Crystal record: Pt3PO4F3 (R3)

Pt3PO4F3 was modelled from Sn3PO4F3 (R3) by replacing Sn by Pt.

PBE: plane-wave DFT (GPAW), gave the structure
PBE0@PBE: hybrid DFT (GPAW), at the PBE geometry
MACE-MPA-0: machine-learned potential, relaxed for itself

Computing times, on virtual CPUs of a shared server
Method | k-points | One run
PBE (GPAW) | 8×8×8 | 5.8 min on 8 CPUs
LAK (VASP) | 8×8×8 | not given
PBE0@PBE (GPAW) | 4×4×4 | 15 min on 8 CPUs
MACE-MPA-0 | n/a | under 1 s on 1 CPU
One run is the wall time to compute the 11-atom cell from scratch, at fixed geometry with those k-points, plus any analysis of its bands, orbitals and charges, which differs between methods.

An atom moved by 0.9 Å as the cell relaxed, so its bonds may not be those that it was built with. Spin-orbit coupling is left out of the properties listed below, though the crystal holds Pt. The formation energy's elemental references include orthorhombic P.

The crystal is trigonal (R3). Its primitive cell in extended XYZ format, in Å:
11
Lattice="-5.7592 -3.3251 1.5622 5.7592 -3.3251 1.5622 0 6.6501 1.5622" pbc="T T T"
O 0 0 1.959
O 0.371 -5.196 2.888
O 4.315 2.919 2.888
O -4.685 2.277 2.888
F -0.917 3.898 2.758
F 3.835 -1.155 2.758
F -2.917 -2.744 2.758
P 0 0 0.183
Pt -0.639 1.882 2.699
Pt 1.949 -0.387 2.699
Pt -1.31 -1.494 2.699

Property | Method and value
Band gap (eV) | PBE gives 0.45, PBE0@PBE gives 2.80
Formation energy (eV/atom) | PBE gives −0.837
Volume per atom (Å³) | PBE gives 16.32, MACE-MPA-0 gives 17.32
Bulk modulus (GPa) | MACE-MPA-0 gives 27
Harmonic-mean electron mass (m_e) | PBE gives 0.849

In PBE the gap is indirect; the valence edge is mainly Pt d; the conduction edge is mainly Pt d. Local-orbital vdW-DF-cx in the program SIESTA disagrees on the volume per atom, giving 15.05 Å³.

At 0 K, MACE-MPA-0 finds no imaginary vibration at the zone centre.